Relaxed structures: HfZr2TiO8

A uniaxial stress strained HfZr2TiO8 along [100]. Positive strain is tensile. Indices refer to the conventional cell of the ordered crystal (Pm). The atoms and the rest of the lattice relaxed, so that the only stress is the imposed one.

HfZr2TiO8 (Pm), +1.2% uniaxial strain along [100], relaxed in PBEsol (GPAW):
{"group": "Pm", "cell": {"a": 6.421, "b": 3.949, "c": 9.344, "beta": 90.04}, "sites": [["Hf", "1a", 0.9996, 0, 0.3628], ["O", "1a", 0.248, 0, 0.2439], ["O", "1a", 0.5, 0, 0.9034], ["O", "1a", 0.7484, 0, 0.2469], ["O", "1a", 0.9987, 0, 0.5901], ["O", "1b", 0.002, 0.5, 0.4236], ["O", "1b", 0.26, 0.5, 0.7596], ["O", "1b", 0.501, 0.5, 0.0689], ["O", "1b", 0.7416, 0.5, 0.7605], ["Ti", "1b", 0.5007, 0.5, 0.8609], ["Zr", "1a", 0.4993, 0, 0.1287], ["Zr", "1b", 0.0005, 0.5, 0.6508]]}

HfZr2TiO8 (Pm), +2.4% uniaxial strain along [100], relaxed in PBEsol (GPAW):
{"group": "Pm", "cell": {"a": 6.498, "b": 3.954, "c": 9.234, "beta": 90.01}, "sites": [["Hf", "1a", 0.9996, 0, 0.3618], ["O", "1a", 0.2486, 0, 0.2446], ["O", "1a", 0.5002, 0, 0.9023], ["O", "1a", 0.7494, 0, 0.2459], ["O", "1a", 0, 0, 0.5913], ["O", "1b", 0.0004, 0.5, 0.4229], ["O", "1b", 0.26, 0.5, 0.7597], ["O", "1b", 0.5002, 0.5, 0.0697], ["O", "1b", 0.7412, 0.5, 0.7601], ["Ti", "1b", 0.5005, 0.5, 0.8597], ["Zr", "1a", 0.4996, 0, 0.1297], ["Zr", "1b", 0.0004, 0.5, 0.6522]]}

HfZr2TiO8 (Pm), +3.6% uniaxial strain along [100], relaxed in PBEsol (GPAW):
{"group": "Pm", "cell": {"a": 6.574, "b": 3.958, "c": 9.122, "beta": 90.0}, "sites": [["Hf", "1a", 0.0003, 0, 0.6393], ["O", "1a", 0.2501, 0, 0.7545], ["O", "1a", 0.4998, 0, 0.0988], ["O", "1a", 0.7511, 0, 0.7551], ["O", "1a", 0.9998, 0, 0.4075], ["O", "1b", 0.0001, 0.5, 0.5778], ["O", "1b", 0.2592, 0.5, 0.2401], ["O", "1b", 0.5001, 0.5, 0.9295], ["O", "1b", 0.74, 0.5, 0.2404], ["Ti", "1b", 0.4997, 0.5, 0.1415], ["Zr", "1a", 0.5003, 0, 0.8692], ["Zr", "1b", 0.9997, 0.5, 0.3463]]}

HfZr2TiO8 (Pm), +3.6% uniaxial strain along [100], other dimensions held, relaxed in PBEsol (GPAW):
{"group": "Pm", "cell": {"a": 6.574, "b": 3.945, "c": 9.452, "beta": 90.08}, "sites": [["Hf", "1a", 0.0002, 0, 0.3606], ["O", "1a", 0.2494, 0, 0.2454], ["O", "1a", 0.5, 0, 0.9059], ["O", "1a", 0.7505, 0, 0.2457], ["O", "1a", 0.9991, 0, 0.5884], ["O", "1b", 0.0009, 0.5, 0.4251], ["O", "1b", 0.2599, 0.5, 0.7593], ["O", "1b", 0.5, 0.5, 0.0674], ["O", "1b", 0.7403, 0.5, 0.7597], ["Ti", "1b", 0.5001, 0.5, 0.8589], ["Zr", "1a", 0.4998, 0, 0.1311], ["Zr", "1b", 0.9998, 0.5, 0.6525]]}
